Relaxed structures: SrZrSb2

In SrZrSb2, every Zr atom was replaced by V, Hf or Ta. Each began in the structure of SrZrSb2, and the atoms and the lattice relaxed within its symmetry.

SrZrSb2 (R-3m), relaxed in mBEEF (VASP):
{"group": "R-3m", "cell": {"a": 4.279, "c": 22.851}, "sites": [["Sb", "6c", 0, 0, 0.2372], ["Sr", "3a", 0, 0, 0], ["Zr", "3b", 0, 0, 0.5]]}

SrVSb2 (R-3m), spin-polarized, unstable to distortion according to a learned potential, relaxed in PBEsol (GPAW):
{"group": "R-3m", "cell": {"a": 4.082, "c": 21.948}, "sites": [["Sb", "6c", 0, 0, 0.2306], ["Sr", "3a", 0, 0, 0], ["V", "3b", 0, 0, 0.5]]}

SrHfSb2 (R-3m), relaxed in PBEsol (GPAW):
{"group": "R-3m", "cell": {"a": 4.212, "c": 22.525}, "sites": [["Hf", "3b", 0, 0, 0.5], ["Sb", "6c", 0, 0, 0.2376], ["Sr", "3a", 0, 0, 0]]}

SrHfSb2 (R-3m), relaxed in mBEEF (VASP):
{"group": "R-3m", "cell": {"a": 4.256, "c": 22.733}, "sites": [["Hf", "3b", 0, 0, 0.5], ["Sb", "6c", 0, 0, 0.236], ["Sr", "3a", 0, 0, 0]]}

SrTaSb2 (R-3m), relaxed in PBEsol (GPAW):
{"group": "R-3m", "cell": {"a": 4.038, "c": 22.967}, "sites": [["Sb", "6c", 0, 0, 0.2358], ["Sr", "3a", 0, 0, 0], ["Ta", "3b", 0, 0, 0.5]]}

SrTaSb2 (R-3m), relaxed in mBEEF (VASP):
{"group": "R-3m", "cell": {"a": 4.063, "c": 23.095}, "sites": [["Sb", "6c", 0, 0, 0.2342], ["Sr", "3a", 0, 0, 0], ["Ta", "3b", 0, 0, 0.5]]}

SrVSb2 (R-3m), held on the lattice of SrZrSb2, spin-polarized, relaxed in r2SCAN (VASP):
{"group": "R-3m", "cell": {"a": 4.307, "c": 22.764}, "sites": [["Sb", "6c", 0, 0, 0.2296], ["Sr", "3a", 0, 0, 0], ["V", "3b", 0, 0, 0.5]]}

SrVSb2 (R-3m), held on the lattice of SrZrSb2, spin-polarized, relaxed in PBEsol (GPAW):
{"group": "R-3m", "cell": {"a": 4.213, "c": 22.631}, "sites": [["Sb", "6c", 0, 0, 0.2288], ["Sr", "3a", 0, 0, 0], ["V", "3b", 0, 0, 0.5]]}

SrVSb2 (R-3m), held on the lattice of SrZrSb2, spin-polarized, relaxed in mBEEF (VASP):
{"group": "R-3m", "cell": {"a": 4.279, "c": 22.851}, "sites": [["Sb", "6c", 0, 0, 0.2282], ["Sr", "3a", 0, 0, 0], ["V", "3b", 0, 0, 0.5]]}
